Relaxed structures: YIn2SnSe4

In YIn2SnSe4, one Sn atom in 4 was replaced by Sb or Bi. All runs used one cell of 32 atoms, in which the atoms and the lattice relaxed.

YIn2SnSe4 (P2/m), relaxed in r2SCAN:
{"group": "P2/m", "cell": {"a": 7.448, "b": 4.13, "c": 7.515, "beta": 108.55}, "sites": [["In", "1f", 0, 0.5, 0.5], ["In", "1g", 0.5, 0, 0.5], ["Se", "2m", 0.2368, 0, 0.7596], ["Se", "2n", 0.2275, 0.5, 0.2255], ["Sn", "1e", 0.5, 0.5, 0], ["Y", "1a", 0, 0, 0]]}

YIn2SnSe4 (P2/m), relaxed in PBEsol:
{"group": "P2/m", "cell": {"a": 7.353, "b": 4.059, "c": 7.437, "beta": 108.38}, "sites": [["In", "1f", 0, 0.5, 0.5], ["In", "1g", 0.5, 0, 0.5], ["Se", "2m", 0.2373, 0, 0.7585], ["Se", "2n", 0.2293, 0.5, 0.2277], ["Sn", "1e", 0.5, 0.5, 0], ["Y", "1a", 0, 0, 0]]}

Sb substituting for Sn in YIn2SnSe4 (P2/m), 1 in 4, relaxed in r2SCAN:
{"group": "C2/m", "cell": {"a": 14.817, "b": 16.637, "c": 8.752, "beta": 124.72}, "sites": [["In", "2c", 0, 0, 0.5], ["In", "2d", 0, 0.5, 0.5], ["In", "4h", 0, 0.2477, 0.5], ["In", "8j", 0.2484, 0.3738, 0.5001], ["Sb", "2a", 0, 0, 0], ["Se", "4i", 0.2391, 0, 0.2135], ["Se", "4i", 0.247, 0, 0.767], ["Se", "8j", 0.0085, 0.1148, 0.7483], ["Se", "8j", 0.0152, 0.3716, 0.7772], ["Se", "8j", 0.2464, 0.2489, 0.2203], ["Sn", "2b", 0, 0.5, 0], ["Sn", "4g", 0, 0.2558, 0], ["Y", "8j", 0.2481, 0.1254, 0.9948]]}

Sb substituting for Sn in YIn2SnSe4 (P2/m), 1 in 4, relaxed in PBEsol:
{"group": "C2/m", "cell": {"a": 14.608, "b": 16.292, "c": 8.66, "beta": 124.79}, "sites": [["In", "2c", 0, 0, 0.5], ["In", "2d", 0, 0.5, 0.5], ["In", "4h", 0, 0.2485, 0.5], ["In", "8j", 0.2483, 0.3741, 0.4975], ["Sb", "2a", 0, 0, 0], ["Se", "4i", 0.2419, 0, 0.2212], ["Se", "4i", 0.2492, 0, 0.7701], ["Se", "8j", 0.0094, 0.1202, 0.7591], ["Se", "8j", 0.0123, 0.3725, 0.7672], ["Se", "8j", 0.2475, 0.2495, 0.2246], ["Sn", "2b", 0, 0.5, 0], ["Sn", "4g", 0, 0.2507, 0], ["Y", "8j", 0.2498, 0.1253, 0.999]]}

Bi substituting for Sn in YIn2SnSe4 (P2/m), 1 in 4, relaxed in r2SCAN:
{"group": "C2/m", "cell": {"a": 14.87, "b": 16.66, "c": 8.784, "beta": 124.86}, "sites": [["Bi", "2a", 0, 0, 0], ["In", "2c", 0, 0, 0.5], ["In", "2d", 0, 0.5, 0.5], ["In", "4h", 0, 0.2499, 0.5], ["In", "8j", 0.2484, 0.3736, 0.4994], ["Se", "4i", 0.2432, 0, 0.216], ["Se", "4i", 0.2473, 0, 0.7671], ["Se", "8j", 0.0092, 0.1157, 0.7446], ["Se", "8j", 0.015, 0.3721, 0.7783], ["Se", "8j", 0.2465, 0.2485, 0.2197], ["Sn", "2b", 0, 0.5, 0], ["Sn", "4g", 0, 0.2564, 0], ["Y", "8j", 0.2484, 0.1254, 0.9942]]}

Bi substituting for Sn in YIn2SnSe4 (P2/m), 1 in 4, relaxed in PBEsol:
{"group": "C2/m", "cell": {"a": 14.647, "b": 16.314, "c": 8.68, "beta": 124.88}, "sites": [["Bi", "2a", 0, 0, 0], ["In", "2c", 0, 0, 0.5], ["In", "2d", 0, 0.5, 0.5], ["In", "4h", 0, 0.251, 0.5], ["In", "8j", 0.2484, 0.374, 0.497], ["Se", "4i", 0.2465, 0, 0.2245], ["Se", "4i", 0.2493, 0, 0.7703], ["Se", "8j", 0.01, 0.1222, 0.7552], ["Se", "8j", 0.0122, 0.373, 0.7683], ["Se", "8j", 0.2476, 0.2492, 0.2245], ["Sn", "2b", 0, 0.5, 0], ["Sn", "4g", 0, 0.2511, 0], ["Y", "8j", 0.25, 0.1253, 0.9985]]}
